SrCaAu2 (Amm2)

SrCaAu2 was built from SrCaAg2 (Amm2) by replacing Ag by Au.

Our DFT code relaxed the cell in r2SCAN, with our DFT code's soft PAW datasets, plane waves to 500 eV, Gaussian smearing of 0.1 eV. A copy was also relaxed with PBEsol (our DFT code).

Computing times, on virtual CPUs of a shared AMD EPYC server
Method | k-points | One run
r2SCAN (our DFT code) | 8×9×9 | 90 s on 1 CPU
PBEsol (our DFT code) | 8×9×9 | 60 s on 1 CPU
SCAN (GPAW) | 8×9×9 | not given
HSE06 (our DFT code) | 7×7×7 | 72 s on 4 CPUs
One run is the wall time to compute the 4-atom cell from scratch, at fixed geometry with those k-points, plus any analysis of its bands, orbitals and charges, which differs between methods.

The plasma energy is the unscreened one, from the bands' slopes on the Fermi surface, which was sampled on a fine grid of its own, and not on the k-mesh. It is not the plasmon's energy, which is shifted by transitions between bands. Among metals that have been measured, Drude fits to optical data mostly come within 10% of such values for simple and noble metals. They are up to about 40% lower for transition metals and their compounds, and lower still for strongly correlated ones. The mean over directions is a root mean square. Spin-orbit coupling can matter with Au: in tests on metals with 5d elements, it lowered the plasma energy by 5% typically and 17% at most. The resistivity is only the part that phonons cause in a perfect, ordered crystal, by the Boltzmann equation with harmonic phonons and no thermal expansion. In tests, half of 74 compounds measured 1.1 to 2 times r2SCAN's value, or 1.2 to 2.1 times PBEsol's, in part from their defects. A quarter measured more, carbides often several times as much, and a few about a third less than was computed. Spin-orbit coupling is left out, and can matter with Au: in tests with Ta, W, Re, Ir and Pt, leaving it out put the resistivity 4 to 36% low. The mean over directions is the inverse of the mean conductivity, and is near a polycrystal's value.

data_SrCaAu2
_symmetry_space_group_name_H-M 'Amm2'
_symmetry_Int_Tables_number 38
_cell_length_a 4.619
_cell_length_b 4.177
_cell_length_c 11.343
_cell_angle_alpha 90
_cell_angle_beta 90
_cell_angle_gamma 90
loop_
_atom_site_label
_atom_site_fract_x
_atom_site_fract_y
_atom_site_fract_z
Ca1 0.5 0 0.281
Sr1 0 0 0.0025
Au1 0 0 0.724
Au2 0.5 0 0.5669

At 0 K, r2SCAN finds no imaginary vibration in a supercell of 108 atoms.

Method | Formation energy (eV/atom) | Volume per atom (Å³) | Resistivity from phonons at 300 K (mean over directions), in μΩ cm | Drude plasma energy (mean over directions), in eV
r2SCAN | −0.825 | 27.36 | 18.2 | 4.40
PBEsol | −0.739 | 26.48 | 16.0 | 4.44

It has no band gap in r2SCAN. It has none in HSE06 either.